Crystal record: Si7C4Ge3 (Imm2)

The starting structure is that of SiC (F-43m), with 3/7 of the C replaced by Ge in one ordered arrangement.

PBEsol: plane-wave DFT (VASP), gave the structure
MACE-MPA-0: machine-learned potential, relaxed for itself

Computing times, on virtual CPUs of a shared server
Method | k-points | One run
PBEsol (VASP) | 10×10×10 | 2.8 min on 8 CPUs
MACE-MPA-0 | n/a | under 1 s on 1 CPU
One run is the wall time to compute the 14-atom cell from scratch, at fixed geometry with those k-points, plus any analysis of its bands, orbitals and charges, which differs between methods.

The density of states is a broadened average over interpolated bands, and can be 20% or more from the value at the Fermi level itself. The formation energy's elemental references include diamond-cubic C.

The crystal is orthorhombic (Imm2). Its primitive cell in POSCAR format:
Si7C4Ge3
1.0
0 -3.2893 0
0 0 4.9915
-11.9832 1.6446 2.4958
C Si Ge
4 7 3
Direct
0.0715 0.9322 0.143
0.2166 0.7733 0.4333
0.7834 0.2066 0.5667
0.9285 0.0752 0.857
0.574 0.1305 0.1481
0.1432 0.6779 0.2864
0.7274 0.9784 0.4547
0.2726 0.4332 0.5453
0.8568 0.9643 0.7136
0.426 0.2785 0.8519
0 0.8197 0
0.6497 0.3413 0.2994
0.3503 0.6407 0.7006
0.5 0.4982 0

At 0 K, MACE-MPA-0 finds no imaginary vibration in a supercell of 56 atoms. In PBEsol it is unstable against its elements.

Formation energy (eV/atom): PBEsol gives 0.200, MACE-MPA-0 gives 0.188
Volume per atom (Å³): PBEsol gives 14.05, MACE-MPA-0 gives 14.25
Bulk modulus (GPa): MACE-MPA-0 gives 122
Density of states within 0.4 eV of E_F (states/eV per atom): PBEsol gives 0.16

It has no band gap in PBEsol, and the states at the Fermi level are mainly Si p and Ge p.